Relaxed structures: WSSe

Sheets with different numbers of (100) layers were taken from layered WSSe, stacked as in the bulk. Indices refer to the conventional cell of the ordered crystal (Cm). On the hexagonal axes of the simpler crystal in which S and Se aren't told apart, (100) is of the type {0001}. Each sheet stands free in vacuum, and its atoms and in-plane lattice relaxed.

WSSe (Cm), relaxed in PBE+D3(BJ) (VASP):
{"group": "Cm", "cell": {"a": 25.634, "b": 3.216, "c": 5.564, "beta": 102.53}, "sites": [["S", "2a", 0.1901, 0.5, 0.0234], ["S", "2a", 0.1903, 0, 0.5228], ["S", "2a", 0.3125, 0.5, 0.4791], ["S", "2a", 0.4351, 0, 0.1017], ["Se", "2a", 0.0597, 0, 0.3918], ["Se", "2a", 0.0599, 0.5, 0.8937], ["Se", "2a", 0.3047, 0, 0.9722], ["Se", "2a", 0.4428, 0.5, 0.6103], ["W", "2a", 0.1286, 0, 0.7944], ["W", "2a", 0.1287, 0.5, 0.2955], ["W", "2a", 0.3737, 0, 0.7075], ["W", "2a", 0.3739, 0.5, 0.2074]]}

A sheet of WSSe (Cm), 1 layer, relaxed in PBE+D3(BJ) (VASP):
6
Lattice="5.5803 0 0 0 3.2214 0 0 0 16.2697" pbc="T T F"
Se 1.858 0 6.503
Se 4.648 1.611 6.503
W 3.718 0 8.225
W 0.928 1.611 8.225
S 1.858 0 9.767
S 4.648 1.611 9.767

A sheet of WSSe (Cm), 2 layers, relaxed in PBE+D3(BJ) (VASP):
12
Lattice="5.569 0 0 0 3.2191 0 0 0 22.5868" pbc="T T F"
Se 1.856 0 6.489
Se 4.639 1.61 6.491
W 3.711 0 8.213
W 0.928 1.61 8.211
S 1.851 0 9.756
S 4.643 1.61 9.752
Se 3.715 0 12.643
S 0.928 1.61 12.84
W 1.857 0 14.373
W 4.643 1.61 14.372
S 3.712 0 15.902
Se 0.931 1.61 16.108
